Relaxed structures: La2ScAlO6

In La2ScAlO6, every La atom was replaced by Y, In or Bi. Each began in the structure of La2ScAlO6, and the atoms and the lattice relaxed within its symmetry.

La2ScAlO6 (R-3), relaxed in r2SCAN+rVV10:
{"group": "R-3", "cell": {"a": 5.559, "c": 13.407}, "sites": [["Al", "3b", 0, 0, 0.5], ["La", "6c", 0, 0, 0.2515], ["O", "18f", 0.0159, 0.4434, 0.2475], ["Sc", "3a", 0, 0, 0]]}

Y2ScAlO6 (R-3), relaxed in r2SCAN:
{"group": "R-3", "cell": {"a": 5.476, "c": 13.067}, "sites": [["Al", "3b", 0, 0, 0.5], ["O", "18f", 0.0244, 0.417, 0.2508], ["Sc", "3a", 0, 0, 0], ["Y", "6c", 0, 0, 0.2645]]}

Y2ScAlO6 (R-3), relaxed in r2SCAN+rVV10:
{"group": "R-3", "cell": {"a": 5.464, "c": 13.007}, "sites": [["Al", "3b", 0, 0, 0.5], ["O", "18f", 0.0237, 0.4172, 0.2505], ["Sc", "3a", 0, 0, 0], ["Y", "6c", 0, 0, 0.2631]]}

In2ScAlO6 (R-3), relaxed in r2SCAN:
{"group": "R-3", "cell": {"a": 5.364, "c": 13.495}, "sites": [["Al", "3b", 0, 0, 0.5], ["In", "6c", 0, 0, 0.2797], ["O", "18f", 0.0304, 0.3979, 0.2517], ["Sc", "3a", 0, 0, 0]]}

In2ScAlO6 (R-3), relaxed in r2SCAN+rVV10:
{"group": "R-3", "cell": {"a": 5.353, "c": 13.423}, "sites": [["Al", "3b", 0, 0, 0.5], ["In", "6c", 0, 0, 0.2785], ["O", "18f", 0.0299, 0.6317, 0.2515], ["Sc", "3a", 0, 0, 0]]}

Bi2ScAlO6 (R-3), relaxed in r2SCAN:
{"group": "R-3", "cell": {"a": 5.645, "c": 13.271}, "sites": [["Al", "3b", 0, 0, 0.5], ["Bi", "6c", 0, 0, 0.2746], ["O", "18f", 0.0343, 0.4436, 0.2553], ["Sc", "3a", 0, 0, 0]]}

Bi2ScAlO6 (R-3), relaxed in r2SCAN+rVV10:
{"group": "R-3", "cell": {"a": 5.624, "c": 13.204}, "sites": [["Al", "3b", 0, 0, 0.5], ["Bi", "6c", 0, 0, 0.2729], ["O", "18f", 0.0335, 0.4427, 0.2549], ["Sc", "3a", 0, 0, 0]]}

Y2ScAlO6 (R-3), held on the lattice of La2ScAlO6, relaxed in r2SCAN:
{"group": "R-3", "cell": {"a": 5.574, "c": 13.45}, "sites": [["Al", "3b", 0, 0, 0.5], ["O", "18f", 0.0281, 0.4161, 0.2526], ["Sc", "3a", 0, 0, 0], ["Y", "6c", 0, 0, 0.2718]]}

Y2ScAlO6 (R-3), held on the lattice of La2ScAlO6, relaxed in r2SCAN+rVV10:
{"group": "R-3", "cell": {"a": 5.559, "c": 13.407}, "sites": [["Al", "3b", 0, 0, 0.5], ["O", "18f", 0.0274, 0.4163, 0.2523], ["Sc", "3a", 0, 0, 0], ["Y", "6c", 0, 0, 0.2705]]}
